Relaxed structures: Ta2AuAl

In Ta2AuAl, one Au atom in 9 was replaced by Li, Cu or Pt. All runs used one cell of 36 atoms, in which the atoms and the lattice relaxed.

Ta2AuAl (Immm), relaxed in r2SCAN:
{"group": "Immm", "cell": {"a": 3.902, "b": 3.919, "c": 8.767}, "sites": [["Al", "2d", 0, 0.5, 0], ["Au", "2b", 0, 0.5, 0.5], ["Ta", "4i", 0, 0, 0.25]]}

Ta2AuAl (Immm), relaxed in PBEsol:
{"group": "Immm", "cell": {"a": 3.894, "b": 3.896, "c": 8.703}, "sites": [["Al", "2b", 0, 0.5, 0.5], ["Au", "2d", 0, 0.5, 0], ["Ta", "4i", 0, 0, 0.25]]}

Ta2AuAl (Immm), relaxed in r2SCAN+D3(BJ)-ATM:
{"group": "Immm", "cell": {"a": 3.899, "b": 3.902, "c": 8.744}, "sites": [["Al", "2b", 0, 0.5, 0.5], ["Au", "2d", 0, 0.5, 0], ["Ta", "4i", 0, 0, 0.25]]}

Li substituting for Au in Ta2AuAl (Immm), 1 in 9, relaxed in r2SCAN:
{"group": "Immm", "cell": {"a": 8.745, "b": 11.723, "c": 11.752}, "sites": [["Al", "2c", 0, 0, 0.5], ["Al", "4h", 0, 0.3332, 0.5], ["Al", "4i", 0, 0, 0.1667], ["Al", "8l", 0, 0.3327, 0.1673], ["Au", "4g", 0, 0.1667, 0], ["Au", "4j", 0, 0.5, 0.3335], ["Au", "8l", 0, 0.1669, 0.3331], ["Li", "2d", 0, 0.5, 0], ["Ta", "4e", 0.25, 0, 0], ["Ta", "8m", 0.2473, 0.5, 0.1663], ["Ta", "8n", 0.2473, 0.3339, 0], ["Ta", "16o", 0.25, 0.3334, 0.3335]]}

Li substituting for Au in Ta2AuAl (Immm), 1 in 9, relaxed in PBEsol:
{"group": "Immm", "cell": {"a": 8.697, "b": 11.679, "c": 11.68}, "sites": [["Al", "2b", 0, 0.5, 0.5], ["Al", "4h", 0, 0.1667, 0.5], ["Al", "4j", 0, 0.5, 0.1667], ["Al", "8l", 0, 0.1666, 0.1666], ["Au", "4g", 0, 0.3331, 0], ["Au", "4i", 0, 0, 0.3332], ["Au", "8l", 0, 0.3328, 0.3328], ["Li", "2a", 0, 0, 0], ["Ta", "4f", 0.25, 0, 0.5], ["Ta", "8m", 0.2482, 0, 0.1661], ["Ta", "8n", 0.2483, 0.1661, 0], ["Ta", "16o", 0.25, 0.3335, 0.1665]]}

Li substituting for Au in Ta2AuAl (Immm), 1 in 9, relaxed in r2SCAN+D3(BJ)-ATM:
{"group": "Immm", "cell": {"a": 8.715, "b": 11.711, "c": 11.712}, "sites": [["Al", "2c", 0, 0, 0.5], ["Al", "4h", 0, 0.3331, 0.5], ["Al", "4i", 0, 0, 0.1669], ["Al", "8l", 0, 0.3327, 0.1673], ["Au", "4g", 0, 0.1665, 0], ["Au", "4j", 0, 0.5, 0.3336], ["Au", "8l", 0, 0.1668, 0.3332], ["Li", "2d", 0, 0.5, 0], ["Ta", "4e", 0.25, 0.5, 0.5], ["Ta", "8m", 0.247, 0.5, 0.1662], ["Ta", "8n", 0.247, 0.3339, 0], ["Ta", "16o", 0.25, 0.3335, 0.3335]]}

Cu substituting for Au in Ta2AuAl (Immm), 1 in 9, relaxed in r2SCAN:
{"group": "Immm", "cell": {"a": 8.718, "b": 11.721, "c": 11.733}, "sites": [["Al", "2c", 0, 0, 0.5], ["Al", "4h", 0, 0.3321, 0.5], ["Al", "4i", 0, 0, 0.1678], ["Al", "8l", 0, 0.3348, 0.1652], ["Au", "4g", 0, 0.1658, 0], ["Au", "4j", 0, 0.5, 0.3342], ["Au", "8l", 0, 0.1664, 0.3336], ["Cu", "2d", 0, 0.5, 0], ["Ta", "4e", 0.25, 0, 0], ["Ta", "8m", 0.2459, 0.5, 0.1653], ["Ta", "8n", 0.2458, 0.3347, 0], ["Ta", "16o", 0.25, 0.3333, 0.3333]]}

Cu substituting for Au in Ta2AuAl (Immm), 1 in 9, relaxed in r2SCAN+D3(BJ)-ATM:
{"group": "Immm", "cell": {"a": 8.692, "b": 11.693, "c": 11.704}, "sites": [["Al", "2b", 0, 0.5, 0.5], ["Al", "4h", 0, 0.1679, 0.5], ["Al", "4j", 0, 0.5, 0.1679], ["Al", "8l", 0, 0.1652, 0.1652], ["Au", "4g", 0, 0.3342, 0], ["Au", "4i", 0, 0, 0.3342], ["Au", "8l", 0, 0.3337, 0.3337], ["Cu", "2a", 0, 0, 0], ["Ta", "4f", 0.25, 0, 0.5], ["Ta", "8m", 0.2457, 0, 0.1653], ["Ta", "8n", 0.2457, 0.1653, 0], ["Ta", "16o", 0.25, 0.3332, 0.1667]]}

Pt substituting for Au in Ta2AuAl (Immm), 1 in 9, relaxed in r2SCAN:
{"group": "Immm", "cell": {"a": 8.784, "b": 11.412, "c": 11.996}, "sites": [["Al", "2d", 0, 0.5, 0], ["Al", "4g", 0, 0.168, 0], ["Al", "4j", 0, 0.5, 0.333], ["Al", "8l", 0, 0.1629, 0.3366], ["Au", "4h", 0, 0.3342, 0.5], ["Au", "4i", 0, 0, 0.1658], ["Au", "8l", 0, 0.333, 0.167], ["Pt", "2c", 0, 0, 0.5], ["Ta", "4e", 0.2493, 0, 0], ["Ta", "8m", 0.2499, 0.5, 0.167], ["Ta", "8n", 0.2498, 0.1651, 0.5], ["Ta", "16o", 0.2495, 0.3329, 0.3336]]}

Pt substituting for Au in Ta2AuAl (Immm), 1 in 9, relaxed in PBEsol (doubtful: it relaxed to a cell whose proportions differ from the given one's by over 8%):
{"group": "Immm", "cell": {"a": 8.717, "b": 11.438, "c": 11.881}, "sites": [["Al", "2b", 0, 0.5, 0.5], ["Al", "4h", 0, 0.1679, 0.5], ["Al", "4j", 0, 0.5, 0.167], ["Al", "8l", 0, 0.1632, 0.1637], ["Au", "4g", 0, 0.334, 0], ["Au", "4i", 0, 0, 0.3342], ["Au", "8l", 0, 0.3331, 0.333], ["Pt", "2a", 0, 0, 0], ["Ta", "4f", 0.2496, 0, 0.5], ["Ta", "8m", 0.2499, 0.5, 0.333], ["Ta", "8n", 0.2496, 0.1651, 0], ["Ta", "16o", 0.2497, 0.3329, 0.1664]]}

Pt substituting for Au in Ta2AuAl (Immm), 1 in 9, relaxed in r2SCAN+D3(BJ)-ATM:
{"group": "Immm", "cell": {"a": 8.768, "b": 11.333, "c": 12.01}, "sites": [["Al", "2b", 0, 0.5, 0.5], ["Al", "4h", 0, 0.168, 0.5], ["Al", "4j", 0, 0.5, 0.1669], ["Al", "8l", 0, 0.1629, 0.1636], ["Au", "4g", 0, 0.3341, 0], ["Au", "4i", 0, 0, 0.3341], ["Au", "8l", 0, 0.333, 0.333], ["Pt", "2a", 0, 0, 0], ["Ta", "4f", 0.2493, 0, 0.5], ["Ta", "8m", 0.2497, 0.5, 0.3329], ["Ta", "8n", 0.2496, 0.165, 0], ["Ta", "16o", 0.2495, 0.3329, 0.1663]]}
